Crystal record: Rb2InMnP2 (Cmce)

The starting structure is that of K2LiInAs2 (Cmce), with Li replaced by Mn, K replaced by Rb, and As replaced by P.

VASP relaxed the atoms and the lattice in PBE, with PBE PAW potentials (P, Mn_pv, Rb_sv, In_d), a 520 eV cutoff, Gaussian smearing of 0.1 eV and 3×3×5 k-points along the computed cell's own vectors. The spins are collinear and spin–orbit coupling is left out, so no moment has an orbital part. An atom's moment is the part within a sphere round it, so the atoms' moments needn't add up to the cell's. In a test, such moments on V to Ni lay typically 0.2 to 0.4 μB from measured ordered moments. In a test, a search of spin orders like the one below ended with antiparallel spins for three in four known antiferromagnets, and with parallel ones for seven in eight ferromagnets.

Computing times, on virtual CPUs of a shared server
Method | k-points | Work | Runs | Total CPU time
PBE (VASP) | 3×3×5 | 1 cell of 24 atoms, relaxed | 10 | 15 h
A total includes any relaxation, mostly from another method's geometry, and further runs for band edges, spin states, other properties or references, whose cells and meshes can differ.

The atoms moved far, or the cell changed much in shape, as it relaxed. So its bonds may not be those of the starting structure. The PBE formation energy is against the pure elements, each relaxed by the same method, and has no fitted corrections. In a test on known compounds, such values lay typically 0.05 eV per atom from measured enthalpies, and over 0.18 in one case of ten. It doesn't show whether the crystal is stable against other compounds.

The crystal is orthorhombic (Cmce). Its 24-atom cell in fractional coordinates:
a, b, c = 12.935, 12.935, 5.973 Å; α, β, γ = 90°, 90°, 123.91°
P 0.3162 0.1838 0.75
P 0.1838 0.3162 0.25
P 0.6838 0.8162 0.25
P 0.8162 0.6838 0.75
P 0.9382 0.0618 0.7245
P 0.5618 0.4382 0.2245
P 0.0618 0.9382 0.2755
P 0.4382 0.5618 0.7755
Mn 0.6207 0.6207 0
Mn 0.8793 0.8793 0.5
Mn 0.3793 0.3793 0
Mn 0.1207 0.1207 0.5
Rb 0.6022 0.8978 0.75
Rb 0.8978 0.6022 0.25
Rb 0.3978 0.1022 0.25
Rb 0.1022 0.3978 0.75
Rb 0.6471 0.3529 0.746
Rb 0.8529 0.1471 0.246
Rb 0.3529 0.6471 0.254
Rb 0.1471 0.8529 0.754
In 0.8699 0.8699 0
In 0.6301 0.6301 0.5
In 0.1301 0.1301 0
In 0.3699 0.3699 0.5

Spin moments in μB, in the same order of atoms:
PBE: 0.00 0.00 0.00 0.00 0.00 0.00 0.00 0.00 3.62 −3.62 −3.62 3.62 0.00 0.00 0.00 0.00 0.00 0.00 0.00 0.00 0.01 −0.01 −0.01 0.01

Property | Method and value
Net spin moment of the 24-atom cell | PBE gives 0.00 μB
Formation energy | PBE gives −0.255 eV/atom
Volume | PBE gives 34.56 Å³ per atom

In PBE the state given has antiparallel spins that cancel, and no gap or one of under 0.1 eV. Its spins started with sizes of 4 μB on Mn. The crystal was first relaxed from a start with parallel spins, and two other patterns of signs were then tried at that geometry. The lower lay 153 meV per atom of Mn below the first state, so it was relaxed in its turn and is the one given. The first had parallel spins, with a net moment of 16.72 μB for this cell. An order that wasn't tried may lie lower. The relaxation kept the symmetry of the atoms and their starting spins. Any distortions of under 0.02 Å were then averaged out.